Relaxed structures: Al2AsSb

One point defect at a time was put into Al2AsSb: Al vacancy (site 2 of 2); As vacancy. The perfect cell has 64 atoms. Its lattice was held, and the atoms relaxed.

Al2AsSb (Pmc21), relaxed in PBEsol:
{"group": "Pmc2_1", "cell": {"a": 4.174, "b": 7.221, "c": 6.859}, "sites": [["Al", "2a", 0, 0.1522, 0.0146], ["Al", "2b", 0.5, 0.3176, 0.4872], ["As", "2a", 0, 0.1623, 0.3755], ["Sb", "2b", 0.5, 0.3306, 0.8747]]}

Al2AsSb (Pmc21), relaxed in r2SCAN:
{"group": "Pmc2_1", "cell": {"a": 4.18, "b": 7.238, "c": 6.88}, "sites": [["Al", "2a", 0, 0.1521, 0.0146], ["Al", "2b", 0.5, 0.3174, 0.4875], ["As", "2a", 0, 0.162, 0.3753], ["Sb", "2b", 0.5, 0.3307, 0.8746]]}

A neutral Al vacancy (site 2 of 2) in Al2AsSb (Pmc21), 64-atom cell, relaxed in PBEsol:
63
Lattice="-8.3487 -7.2206 -6.859 8.3487 7.2206 -6.859 8.3487 -7.2206 -6.859" pbc="T T T"
Al 6.489 -6.145 -17.269
Al 4.184 -9.506 -17.079
As 6.301 -8.4 -16.298
Sb 8.838 -4.93 -16.327
Sb 4.302 -4.847 -16.31
Al 2.087 -8.333 -13.805
Al 6.262 -8.329 -13.818
Al 6.233 -1.108 -13.807
Al 10.436 -1.08 -13.816
Al 14.639 -1.108 -13.807
Al 2.087 -0.98 -13.787
Al 8.424 -4.946 -13.658
Al 0.128 -12.205 -13.627
Al -0.016 -4.907 -13.642
Al 4.19 -4.907 -13.642
Sb -0.001 -9.635 -12.863
Sb 4.176 -9.635 -12.863
As 2.087 -6.037 -12.899
As 6.29 -6.035 -12.901
Sb 8.348 -2.392 -12.882
Sb 12.524 -2.392 -12.882
Sb 0.037 -2.375 -12.838
Sb 4.138 -2.375 -12.838
As 2.087 1.153 -12.589
Al -2.084 -6.12 -10.411
Al 2.087 -6.076 -10.415
Al 6.258 -6.12 -10.411
Al 6.034 1.076 -10.41
Al 10.436 1.11 -10.374
Al 0.06 -9.551 -10.196
Al 4.114 -9.551 -10.196
Al -4.159 -9.506 -10.194
Al 8.339 -2.285 -10.22
Al 0.099 -2.234 -10.168
Al 4.075 -2.234 -10.168
As 2.087 -0.919 -9.471
Sb 3.686 2.291 -9.468
Sb 8.221 2.374 -9.451
As -2.051 -8.411 -9.435
As 6.226 -8.411 -9.435
As 2.087 -8.338 -9.437
Sb -4.168 -4.833 -9.427
Sb -0.001 -4.814 -9.429
Sb 4.175 -4.814 -9.429
Sb 8.342 -4.833 -9.427
As 6.223 -1.179 -9.439
As 10.436 -1.17 -9.434
Al 2.087 -1.136 -7.033
Al 6.261 -1.108 -6.959
Al -4.302 -4.985 -6.768
Al -0.025 -4.932 -6.759
Al 4.199 -4.932 -6.759
Al 4.099 2.275 -6.799
As -2.145 -6.042 -6.017
As 2.087 -6.033 -5.993
As 6.32 -6.042 -6.017
Sb 0.005 -2.388 -5.995
Sb 4.169 -2.388 -5.995
As 2.087 1.103 -5.95
As 6.233 1.185 -6.042
Al 2.087 1.084 -3.495
Al -0.015 -2.285 -3.335
As 2.087 -1.194 -2.547

A neutral Al vacancy (site 2 of 2) in Al2AsSb (Pmc21), 64-atom cell, relaxed in r2SCAN:
63
Lattice="-8.3599 -7.2379 -6.8801 8.3599 7.2379 -6.8801 8.3599 -7.2379 -6.8801" pbc="T T T"
Al 6.5 -6.162 -17.327
Al 4.191 -9.52 -17.13
Sb 4.31 -4.862 -16.356
As 6.31 -8.414 -16.345
Sb 8.834 -4.896 -16.349
Al 2.09 -8.343 -13.85
Al 6.272 -8.345 -13.861
Al 6.245 -1.111 -13.851
Al 10.45 -1.076 -13.858
Al 14.655 -1.111 -13.851
Al 2.09 -1.007 -13.843
Al 0.11 -12.222 -13.684
Al -0.019 -4.921 -13.685
Al 4.199 -4.921 -13.685
Al 8.436 -4.95 -13.676
Sb 0 -9.65 -12.906
Sb 4.18 -9.65 -12.906
As 6.299 -6.054 -12.936
As 2.09 -6.049 -12.935
Sb 0.03 -2.386 -12.884
Sb 4.15 -2.386 -12.884
Sb 8.362 -2.389 -12.914
Sb 12.538 -2.389 -12.914
Al -2.091 -6.139 -10.443
Al 2.09 -6.084 -10.448
Al 6.271 -6.139 -10.443
Al 6.04 1.075 -10.447
Al 10.45 1.112 -10.409
Al -4.163 -9.536 -10.227
Al 0.062 -9.545 -10.237
Al 4.118 -9.545 -10.237
Al 0.079 -2.259 -10.212
Al 4.101 -2.259 -10.212
Al 8.349 -2.282 -10.25
As -2.059 -8.429 -9.461
As 6.239 -8.429 -9.461
As 2.09 -8.343 -9.463
Sb -4.172 -4.837 -9.467
Sb -0.007 -4.838 -9.456
Sb 4.187 -4.838 -9.456
Sb 8.352 -4.837 -9.467
As 6.23 -1.176 -9.465
As 10.45 -1.166 -9.461
As 2.09 -1.051 -9.452
Sb 3.706 2.341 -9.469
Sb 8.23 2.376 -9.476
Al 2.09 -1.151 -7.016
Al 6.267 -1.107 -6.98
Al -4.29 -4.984 -6.804
Al -0.026 -4.947 -6.782
Al 4.205 -4.947 -6.782
Al 4.104 2.288 -6.796
As 6.241 1.184 -6.056
As -2.146 -6.061 -6.035
As 6.326 -6.061 -6.035
As 2.09 -6.048 -6.01
Sb -0.006 -2.402 -6.006
Sb 4.186 -2.402 -6.006
As 2.09 1.107 -5.963
As -6.27 -6.079 -5.857
Al 2.09 1.085 -3.502
Al -0.017 -2.298 -3.347
As 2.09 -1.202 -2.566

A neutral As vacancy in Al2AsSb (Pmc21), 64-atom cell, relaxed in PBEsol:
63
Lattice="-8.3487 -7.2206 -6.859 8.3487 7.2206 -6.859 8.3487 -7.2206 -6.859" pbc="T T T"
Al 6.221 -6.135 -17.236
Al 4.169 -9.567 -17.021
Sb 8.406 -4.888 -16.417
As 6.241 -8.403 -16.267
Sb 4.164 -4.789 -16.273
Al 2.087 -8.378 -13.823
Al 6.216 -8.363 -13.785
Al 6.284 -1.122 -13.814
Al 10.436 -1.134 -13.797
Al 14.588 -1.122 -13.814
Al 8.352 -4.982 -13.711
Al 0.051 -4.858 -13.612
Al 4.124 -4.858 -13.612
Al 2.087 -0.488 -13.612
Al 0.091 -12.449 -13.455
Sb 0.04 -9.771 -12.883
Sb 4.135 -9.771 -12.883
As 2.087 -6.085 -12.855
As 6.225 -6.04 -12.876
Sb 0.098 -2.24 -12.889
Sb 4.076 -2.24 -12.889
Sb 8.342 -2.463 -12.85
Sb 12.529 -2.463 -12.85
Al 2.087 1.114 -10.877
Al -2.102 -6.107 -10.376
Al 2.087 -6.124 -10.371
Al 6.276 -6.107 -10.376
Al 6.302 1.086 -10.377
Al 10.436 1.114 -10.383
Al 0.012 -9.531 -10.234
Al 4.162 -9.531 -10.234
Al -0.012 -2.259 -10.236
Al 4.187 -2.259 -10.236
Al 8.354 -2.346 -10.162
Al -4.208 -9.444 -10.146
As 2.087 -1.069 -9.58
Sb 4.117 2.333 -9.558
As -2.06 -8.392 -9.443
As 2.087 -8.405 -9.422
As 6.235 -8.392 -9.443
Sb -0.001 -4.8 -9.439
Sb 4.176 -4.8 -9.439
As 6.282 -1.183 -9.408
As 10.436 -1.173 -9.449
Sb 8.359 2.432 -9.414
Sb -4.201 -4.882 -9.311
Sb 8.375 -4.882 -9.311
Al 2.087 -1.048 -7.063
Al 6.307 -1.142 -6.926
Al 4.171 2.238 -6.852
Al 0.025 -4.887 -6.773
Al 4.149 -4.887 -6.773
Al -4.265 -5.229 -6.596
As -2.006 -6.083 -5.988
As 2.087 -6.061 -6.006
As 6.18 -6.083 -5.988
Sb 0.035 -2.338 -5.982
Sb 4.139 -2.338 -5.982
As 2.087 1.173 -6.031
As 6.298 1.18 -6.017
Al 2.087 1.11 -3.557
Al 0.034 -2.223 -3.287
As 2.087 -1.059 -2.407
